Monoclinic Rb2NaLiZn2O4 from first principles

This crystal was modelled from RbLiZnO2 (C2/m) by replacing 50% of the Li by Na in an ordered pattern.

Method
We optimised the atoms and lattice with plane-wave r2SCAN, keeping the symmetry. We then ran the hybrid HSE06 on the result. For comparison we relaxed it with PBEsol.

Computing times, on virtual CPUs of a shared AMD EPYC server
Method | k-points | One run
r2SCAN | 8×8×4 | 2.3 min on 1 CPU
PBEsol | 8×8×4 | 80 s on 1 CPU
r2SCAN (second run) | 8×8×4 | 76 s on 1 CPU
HSE06 | 5×5×2 | 67 s on 1 CPU
PBE0 | 5×5×2 | 72 s on 1 CPU
One run is the wall time to compute the 10-atom cell from scratch, at fixed geometry with those k-points, plus any analysis of its bands, orbitals and charges, which differs between methods.

Structure
The crystal is monoclinic (Cm). Its primitive cell in JSON:
{"lattice_angstrom": [[6.0279, -1.7191, -0.1068], [6.0279, 1.7191, -0.1068], [-4.5278, 0.0, 7.3603]], "species": ["Na", "Li", "O", "O", "O", "O", "Zn", "Zn", "Rb", "Rb"], "fractional": [[0.3414, 0.3414, 0.5654], [0.6273, 0.6273, 0.4497], [0.1513, 0.1513, 0.555], [0.8592, 0.8592, 0.4295], [0.4661, 0.4661, 0.2027], [0.562, 0.562, 0.8026], [0.0459, 0.0459, 0.6723], [0.9549, 0.9549, 0.3105], [0.1646, 0.1646, 0.1327], [0.8272, 0.8272, 0.8796]]}

Properties
Property | Method and value
Band gap (eV) | r2SCAN gives 2.26, HSE06 gives 3.30, PBEsol gives 1.66
Formation energy (eV/atom) | r2SCAN gives −1.546, PBEsol gives −1.413
Volume per atom (Å³) | r2SCAN gives 15.09, PBEsol gives 15.05
Mean static permittivity | r2SCAN gives 10.1, PBEsol gives 11.3

In r2SCAN the gap is direct; the valence edge is mainly O p; the conduction edge is mainly Rb s and O s.

Stability
At 0 K, r2SCAN finds no imaginary vibration at the zone centre. Its r2SCAN energy of mixing from RbLiZnO2 and RbNaZnO2 in the C2/m structure is +16 meV/atom.